Crystal record: HfTiS4 (P21212)

This crystal was derived from ZrTiO4 (Pban; itself made from ZrO2 by substitution) by replacing O by S, then relaxing it anew from a structure of space group P21212, then replacing Zr by Hf.

PBE: plane-wave DFT (our DFT code), gave the structure
HSEsol: hybrid DFT (VASP), at the PBE geometry
SevenNet-l3i5: machine-learned potential, relaxed for itself
GLLB-SC: DFT with a model potential (GPAW), at the PBE geometry

Computing times, on virtual CPUs of a shared Intel Xeon (Granite Rapids) server
Method | k-points | One run
PBE (our DFT code) | 5×4×4 | 1.9 min on 1 CPU
GLLB-SC (GPAW) | 5×4×4 | not given
HSEsol (VASP) | 3×3×2 | not given
SevenNet-l3i5 | n/a | under 1 s on 1 CPU
One run is the wall time to compute the 12-atom cell from scratch, at fixed geometry with those k-points, plus any analysis of its bands, orbitals and charges, which differs between methods.

The formation energy's elemental references include the S8 molecule.

The crystal is orthorhombic, P21212 (No. 18), with a = 5.630 Å, b = 6.203 Å, c = 7.166 Å. Its sites are S 4c (0.243, 0.315, 0.120), 4c (0.253, 0.334, 0.634); Ti 2a (0, 0, 0.140); Hf 2b (0, 1/2, 0.359). Hf has 6 S at 2.48 to 2.64 Å; Ti has 6 S at 2.37 to 2.62 Å.

Property | Method and value
Band gap (eV) | PBE gives 0.53, HSEsol gives 1.19, GLLB-SC gives 1.19
Formation energy (eV/atom) | PBE gives −1.314, SevenNet-l3i5 gives −1.304
Volume per atom (Å³) | PBE gives 20.86, SevenNet-l3i5 gives 20.59
Bulk modulus (GPa) | PBE gives 60, SevenNet-l3i5 gives 77
Harmonic-mean hole mass (m_e) | PBE gives 0.24, GLLB-SC gives 0.31
Shear modulus (GPa) | PBE gives 41, SevenNet-l3i5 gives 35

In PBE the gap is direct; the valence edge is mainly S p; the conduction edge is mainly Ti d. Local-orbital WC in the program SIESTA disagrees on the band gap, giving 0.22 eV.

At 0 K, PBE finds no imaginary vibration at the zone centre.